Relaxed structures: SiC

In SiC, every Si atom was replaced by Ti, Sn or Hf. Each began in the structure of SiC, and the atoms and the lattice relaxed within its symmetry.

TiC (P63mc), unstable to distortion according to a learned potential, relaxed in LDA (VASP):
{"group": "P6_3mc", "cell": {"a": 3.502, "c": 8.472}, "sites": [["C", "2a", 0, 0, 0.4622], ["C", "2b", "1/3", "2/3", 0.2089], ["Ti", "2a", 0, 0, 0.2276], ["Ti", "2b", "1/3", "2/3", 0.4773]]}

SnC (P63mc), relaxed in LDA (VASP):
{"group": "P6_3mc", "cell": {"a": 3.532, "c": 11.554}, "sites": [["C", "2a", 0, 0, 0.0004], ["C", "2b", "1/3", "2/3", 0.25], ["Sn", "2a", 0, 0, 0.1878], ["Sn", "2b", "1/3", "2/3", 0.4378]]}

HfC (P63mc), relaxed in LDA (VASP):
{"group": "P6_3mc", "cell": {"a": 3.743, "c": 9.163}, "sites": [["C", "2a", 0, 0, 0.4607], ["C", "2b", "1/3", "2/3", 0.2144], ["Hf", "2a", 0, 0, 0.2263], ["Hf", "2b", "1/3", "2/3", 0.4746]]}
